Relaxed structures: Hf4CN

Films of Hf4CN with (010) faces were cut to different thicknesses. Each has the bulk's composition, and bare surfaces. Indices refer to the conventional cell of the ordered crystal (Cmmm). On the tetragonal axes of the simpler crystal in which C and N aren't told apart, (010) is of the type {110}. The in-plane lattice was held at the bulk's, and all atoms relaxed.

Hf4CN (Cmmm), relaxed in PBE (Quantum ESPRESSO):
{"group": "Cmmm", "cell": {"a": 7.61, "b": 7.625, "c": 3.308}, "sites": [["C", "2a", 0, 0, 0], ["Hf", "4g", 0.2032, 0.5, 0], ["Hf", "4j", 0, 0.2043, 0.5], ["N", "2c", 0, 0.5, 0.5]]}

The (010) surface of Hf4CN (Cmmm), 3.8 Å film, relaxed in PBE (Quantum ESPRESSO):
6
Lattice="3.3076 0 0 0 7.6099 0 0 0 16.116" pbc="T T F"
Hf 1.654 3.805 6.595
N 1.654 0 8.058
Hf 0 1.503 8.058
C 0 3.805 8.058
Hf 0 6.107 8.058
Hf 1.654 3.805 9.521

The (010) surface of Hf4CN (Cmmm), 7.6 Å film, relaxed in PBE (Quantum ESPRESSO):
12
Lattice="3.3076 0 0 0 7.6099 0 0 0 19.9283" pbc="T T F"
Hf 1.654 3.805 6.629
N 1.654 0 8.001
Hf 0 1.518 8.044
Hf 0 6.092 8.044
C 0 3.805 8.077
Hf 1.654 3.805 9.63
Hf 1.654 0 10.298
C 0 0 11.851
Hf 0 2.287 11.884
N 1.654 3.805 11.928
Hf 0 5.323 11.884
Hf 1.654 0 13.299

The (010) surface of Hf4CN (Cmmm), 11.4 Å film, relaxed in PBE (Quantum ESPRESSO):
18
Lattice="3.3076 0 0 0 7.6099 0 0 0 23.7407" pbc="T T F"
Hf 1.654 3.805 6.625
N 1.654 0 8.014
Hf 0 1.521 8.041
Hf 0 6.089 8.041
C 0 3.805 8.069
Hf 1.654 3.805 9.636
Hf 1.654 0 10.318
C 0 0 11.87
Hf 0 2.253 11.87
N 1.654 3.805 11.87
Hf 0 5.357 11.87
Hf 1.654 0 13.423
Hf 1.654 3.805 14.104
N 1.654 0 15.726
Hf 0 1.521 15.7
C 0 3.805 15.671
Hf 0 6.089 15.7
Hf 1.654 3.805 17.116

The (010) surface of Hf4CN (Cmmm), 15.2 Å film, relaxed in PBE (Quantum ESPRESSO):
24
Lattice="3.3076 0 0 0 7.6099 0 0 0 27.553" pbc="T T F"
Hf 1.654 3.805 6.628
N 1.654 0 8.007
Hf 0 1.521 8.037
Hf 0 6.089 8.037
C 0 3.805 8.075
Hf 1.654 3.805 9.637
Hf 1.654 0 10.316
C 0 0 11.86
Hf 0 2.256 11.866
N 1.654 3.805 11.881
Hf 0 5.354 11.866
Hf 1.654 0 13.431
Hf 1.654 3.805 14.122
N 1.654 0 15.672
Hf 0 1.549 15.687
C 0 3.805 15.693
Hf 0 6.061 15.687
Hf 1.654 3.805 17.237
Hf 1.654 0 17.916
C 0 0 19.478
Hf 0 2.284 19.516
N 1.654 3.805 19.546
Hf 0 5.326 19.516
Hf 1.654 0 20.925
